Relaxed structures: HfSn2GeO8

One point defect at a time was put into HfSn2GeO8: O vacancy (next to 1 Ge, 1 Hf and 1 Sn); Ge-on-Sn antisite. The perfect cell has 24 atoms. Its lattice was held, and the atoms relaxed.

A neutral O vacancy (next to 1 Ge, 1 Hf and 1 Sn) in HfSn2GeO8 (Immm), 24-atom cell, relaxed in r2SCAN (VASP):
23
Lattice="4.3189 0 -4.5384 0 -6.629 0 -4.8322 0 -4.5985" pbc="T T T"
O 0.437 -6.541 -8.19
Hf 1.893 -0.249 -6.827
O -1.709 -6.542 -5.917
Sn 0.868 -4.021 -5.751
O -1.152 -3.394 -5.516
O 0.67 -1.05 -5.542
O 3.326 -6.541 -5.44
Ge -0.342 -0.078 -4.479
O 0.734 -3.394 -3.721
O -1.286 -5.46 -3.487
O 3.332 -4.494 -3.501
Sn -1.296 -3.391 -3.476
O 3.325 -1.99 -3.494
O -1.258 -1.322 -3.516
Sn 3.234 -6.563 -3.398
O 1.163 -6.542 -3.184
O -3.373 -3.21 -3.249
Hf 2.179 -3.227 -2.29
O -1.42 -3.21 -1.39
Sn 1.051 -6.522 -1.105
O 1.008 -4.473 -1.059
O 1.024 -1.971 -1.076
Ge 0.015 -3.232 -0.016

A neutral O vacancy (next to 1 Ge, 1 Hf and 1 Sn) in HfSn2GeO8 (Immm), 24-atom cell, relaxed in PBEsol (VASP):
23
Lattice="4.3262 0 -4.5461 0 -6.6342 0 -4.8407 0 -4.6066" pbc="T T T"
O 0.439 -6.539 -8.198
Hf 1.902 -0.276 -6.845
O -1.714 -6.536 -5.928
Sn 0.875 -4.041 -5.766
O 0.67 -1.048 -5.551
O 3.326 -6.539 -5.452
O -1.154 -3.414 -5.53
Ge -0.341 -0.075 -4.488
O 0.739 -3.414 -3.728
O -1.302 -5.48 -3.479
O 3.336 -4.488 -3.506
Sn -1.295 -3.407 -3.486
O 3.326 -1.991 -3.495
O -1.254 -1.331 -3.529
Sn 3.239 -6.563 -3.404
O 1.165 -6.536 -3.189
O -3.377 -3.194 -3.248
Hf 2.182 -3.231 -2.293
O -1.429 -3.194 -1.395
Sn 1.051 -6.522 -1.105
O 1.01 -4.467 -1.061
O 1.031 -1.97 -1.083
Ge 0.015 -3.23 -0.015

A neutral Ge-on-Sn antisite in HfSn2GeO8 (Immm), 24-atom cell, relaxed in r2SCAN (VASP):
24
Lattice="4.3189 0 -4.5384 0 -6.629 0 -4.8322 0 -4.5985" pbc="T T T"
O 0.327 0 -8.175
O 0.926 -3.315 -7.764
Hf 1.891 0 -6.825
O -1.676 0 -6.056
O 2.876 -3.315 -5.907
Sn 0.81 -3.315 -5.69
O 0.749 -5.38 -5.625
O 0.749 -1.249 -5.625
O -1.213 -3.315 -5.471
O 3.317 0 -5.33
Ge -0.233 0 -4.593
Ge 4.311 -3.315 -4.53
O 0.692 -3.315 -3.658
O -1.25 -5.406 -3.525
O 3.31 -4.614 -3.479
O 3.31 -2.015 -3.479
O -1.25 -1.223 -3.525
Sn -1.327 -3.315 -3.444
Ge 3.261 0 -3.427
O 1.3 0 -3.224
Hf 2.179 -3.315 -2.29
Sn 1.066 0 -1.121
O 0.999 -4.556 -1.05
O 0.999 -2.073 -1.05

A neutral Ge-on-Sn antisite in HfSn2GeO8 (Immm), 24-atom cell, relaxed in PBEsol (VASP):
24
Lattice="4.3262 0 -4.5461 0 -6.6342 0 -4.8407 0 -4.6066" pbc="T T T"
O 0.328 0 -8.187
O 0.928 -3.317 -7.776
Hf 1.895 0 -6.838
O -1.681 0 -6.067
O 2.879 -3.317 -5.919
Sn 0.811 -3.317 -5.699
O 0.753 -5.388 -5.638
O 0.753 -1.246 -5.638
O -1.216 -3.317 -5.482
O 3.32 0 -5.34
Ge -0.233 0 -4.601
Ge 4.319 -3.317 -4.538
O 0.695 -3.317 -3.663
O -1.255 -5.413 -3.528
O 3.313 -4.614 -3.481
Sn -1.329 -3.317 -3.45
O 3.313 -2.02 -3.481
O -1.255 -1.221 -3.528
Ge 3.267 0 -3.433
O 1.302 0 -3.229
Hf 2.184 -3.317 -2.295
O 1.004 -4.555 -1.056
O 1.004 -2.079 -1.056
Sn 1.067 0 -1.122
